Relaxed structures: Si3C

One point defect at a time was put into Si3C: Si-on-C antisite (site 1 of 3); Si vacancy (site 1 of 9); Si vacancy (site 8 of 9). The perfect cell has 36 atoms. Its lattice was held, and the atoms relaxed.

Si3C (P3m1), relaxed in PBE (VASP):
{"group": "P3m1", "cell": {"a": 3.421, "c": 17.659}, "sites": [["C", "1a", 0, 0, 0.014], ["C", "1a", 0, 0, 0.482], ["C", "1a", 0, 0, 0.8159], ["Si", "1a", 0, 0, 0.1226], ["Si", "1a", 0, 0, 0.3732], ["Si", "1a", 0, 0, 0.7073], ["Si", "1c", "2/3", "1/3", 0.1823], ["Si", "1c", "2/3", "1/3", 0.3137], ["Si", "1c", "2/3", "1/3", 0.5128], ["Si", "1c", "2/3", "1/3", 0.6463], ["Si", "1c", "2/3", "1/3", 0.8477], ["Si", "1c", "2/3", "1/3", 0.9822]]}

A neutral Si-on-C antisite (site 1 of 3) in Si3C (P3m1), 36-atom cell, relaxed in PBE (VASP):
{"group": "P31m", "cell": {"a": 5.926, "c": 17.659}, "sites": [["C", "1a", 0, 0, 0.0119], ["C", "1a", 0, 0, 0.484], ["C", "2b", "1/3", "2/3", 0.0191], ["C", "2b", "1/3", "2/3", 0.4784], ["C", "2b", "1/3", "2/3", 0.8173], ["Si", "1a", 0, 0, 0.1202], ["Si", "1a", 0, 0, 0.3758], ["Si", "1a", 0, 0, 0.6858], ["Si", "1a", 0, 0, 0.8154], ["Si", "2b", "1/3", "2/3", 0.1268], ["Si", "2b", "1/3", "2/3", 0.3703], ["Si", "2b", "1/3", "2/3", 0.7089], ["Si", "3c", 0, 0.3273, 0.1834], ["Si", "3c", 0, 0.3279, 0.3136], ["Si", "3c", 0, 0.34, 0.5105], ["Si", "3c", 0, 0.342, 0.9855], ["Si", "3c", 0, 0.3521, 0.6429], ["Si", "3c", 0, 0.3784, 0.8525]]}

A neutral Si vacancy (site 1 of 9) in Si3C (P3m1), 36-atom cell, relaxed in PBE (VASP) (doubtful: the result may have an error that comes from the set-up or the analysis):
{"group": "P31m", "cell": {"a": 5.926, "c": 17.659}, "sites": [["C", "3c", 0, 0.5609, 0.0189], ["C", "3c", 0, 0.6616, 0.8162], ["C", "3c", 0, 0.6708, 0.4813], ["Si", "1a", 0, 0, 0.169], ["Si", "1a", 0, 0, 0.3041], ["Si", "1a", 0, 0, 0.514], ["Si", "1a", 0, 0, 0.6473], ["Si", "1a", 0, 0, 0.8549], ["Si", "2b", "1/3", "2/3", 0.1866], ["Si", "2b", "1/3", "2/3", 0.3159], ["Si", "2b", "1/3", "2/3", 0.5123], ["Si", "2b", "1/3", "2/3", 0.6454], ["Si", "2b", "1/3", "2/3", 0.8488], ["Si", "2b", "1/3", "2/3", 0.9829], ["Si", "3c", 0, 0.6479, 0.1171], ["Si", "3c", 0, 0.6656, 0.709], ["Si", "3c", 0, 0.6761, 0.3724]]}

A neutral Si vacancy (site 8 of 9) in Si3C (P3m1), 36-atom cell, relaxed in PBE (VASP) (doubtful: the result may have an error that comes from the set-up or the analysis):
{"group": "P31m", "cell": {"a": 5.926, "c": 17.659}, "sites": [["C", "1a", 0, 0, 0.0131], ["C", "1a", 0, 0, 0.4823], ["C", "1a", 0, 0, 0.8172], ["C", "2b", "1/3", "2/3", 0.0186], ["C", "2b", "1/3", "2/3", 0.4793], ["C", "2b", "1/3", "2/3", 0.8172], ["Si", "1a", 0, 0, 0.3738], ["Si", "1a", 0, 0, 0.7088], ["Si", "2b", "1/3", "2/3", 0.1274], ["Si", "2b", "1/3", "2/3", 0.369], ["Si", "2b", "1/3", "2/3", 0.709], ["Si", "3c", 0, 0.2514, 0.175], ["Si", "3c", 0, 0.3238, 0.9881], ["Si", "3c", 0, 0.3288, 0.3074], ["Si", "3c", 0, 0.334, 0.6464], ["Si", "3c", 0, 0.3342, 0.5119], ["Si", "3c", 0, 0.3342, 0.8516]]}
